Orthorhombic La2MgGe3Si3 from first principles

La2MgGe3Si3 was built from La2AgGe3Si3 (Amm2; itself made from Tb2CuGe6 by substitution) by replacing Ag by Mg.

Method
PBEsol: plane-wave DFT (VASP), gave the structure
SevenNet-0: machine-learned potential, relaxed for itself

Computing times, on virtual CPUs of a shared server
Method | k-points | One run
PBEsol (VASP) | 8×8×8 | 3.4 min on 4 CPUs
SevenNet-0 | n/a | under 1 s on 1 CPU
One run is the wall time to compute the 9-atom cell from scratch, at fixed geometry with those k-points, plus any analysis of its bands, orbitals and charges, which differs between methods.

A machine-learned potential finds that this structure, once disturbed, distorts and gains at least 55 meV per atom. The density of states is a broadened average over interpolated bands, and can be 20% or more from the value at the Fermi level itself.

Structure
The crystal is orthorhombic (Amm2). Its primitive cell in JSON:
{"lattice_angstrom": [[0.0, -4.0571, 0.0], [4.2169, 0.0, 0.0], [0.0, 2.0285, 11.1851]], "species": ["Si", "Si", "Si", "Ge", "Ge", "Ge", "Mg", "La", "La"], "fractional": [[0.6013, 0.0, 0.2026], [0.4485, 0.5, 0.8971], [0.8911, 0.5, 0.7821], [0.7091, 0.0, 0.4181], [0.0983, 0.5, 0.1967], [0.2077, 0.5, 0.4153], [0.778, 0.5, 0.5559], [0.998, 0.0, 0.996], [0.337, 0.0, 0.6741]]}

Properties
Formation energy (eV/atom): PBEsol gives −0.327, SevenNet-0 gives −0.344
Volume per atom (Å³): PBEsol gives 21.26, SevenNet-0 gives 22.62
Density of states at E_F (states/eV per atom): PBEsol gives 0.33

It has no band gap in PBEsol.

Stability
At 0 K, SevenNet-0 finds it unstable, with imaginary vibration at the zone centre (down to 109i cm⁻¹).